Relaxed structures: Cd2SeTe

One point defect at a time was put into strained Cd2SeTe: Te vacancy; Se-on-Te antisite. The perfect cell has 28 atoms. Its lattice was held, and the atoms relaxed.

Cd2SeTe (R3m), under -1.2% of biaxial strain in the (0001) plane ({111} on the underlying cubic axes), relaxed in PBE:
{"group": "R3m", "cell": {"a": 4.479, "c": 22.413}, "sites": [["Cd", "3a", 0, 0, 0.5042], ["Cd", "3a", 0, 0, 0.9942], ["Se", "3a", 0, 0, 0.8749], ["Te", "3a", 0, 0, 0.3767]]}

A neutral Te vacancy in Cd2SeTe (R3m), under -1.2% of biaxial strain in the (0001) plane ({111} on the underlying cubic axes), 28-atom cell, relaxed in PBE:
{"group": "R3", "cell": {"a": 11.849, "c": 22.413}, "sites": [["Cd", "3a", 0, 0, 0.2785], ["Cd", "3a", 0, 0, 0.8184], ["Cd", "9b", 0.0504, 0.2358, 0.4514], ["Cd", "9b", 0.0624, 0.2477, 0.9517], ["Cd", "9b", 0.1378, 0.7106, 0.7877], ["Cd", "9b", 0.1664, 0.1354, 0.6136], ["Se", "3a", 0, 0, 0.1577], ["Se", "9b", 0.0486, 0.2418, 0.8292], ["Se", "9b", 0.1489, 0.7164, 0.1605], ["Te", "9b", 0.0712, 0.2557, 0.3242], ["Te", "9b", 0.1378, 0.7313, 0.6594]]}

A neutral Se-on-Te antisite in Cd2SeTe (R3m), under -1.2% of biaxial strain in the (0001) plane ({111} on the underlying cubic axes), 28-atom cell, relaxed in PBE:
{"group": "R3", "cell": {"a": 11.849, "c": 22.413}, "sites": [["Cd", "3a", 0, 0, 0.2805], ["Cd", "3a", 0, 0, 0.7841], ["Cd", "9b", 0.0467, 0.2377, 0.4562], ["Cd", "9b", 0.0508, 0.2379, 0.9459], ["Cd", "9b", 0.1413, 0.7129, 0.7905], ["Cd", "9b", 0.1515, 0.7115, 0.2824], ["Se", "3a", 0, 0, 0.1608], ["Se", "3a", 0, 0, 0.6622], ["Se", "9b", 0.0477, 0.2362, 0.826], ["Se", "9b", 0.1442, 0.7134, 0.1622], ["Te", "9b", 0.0494, 0.2408, 0.3284], ["Te", "9b", 0.1432, 0.7176, 0.6625]]}
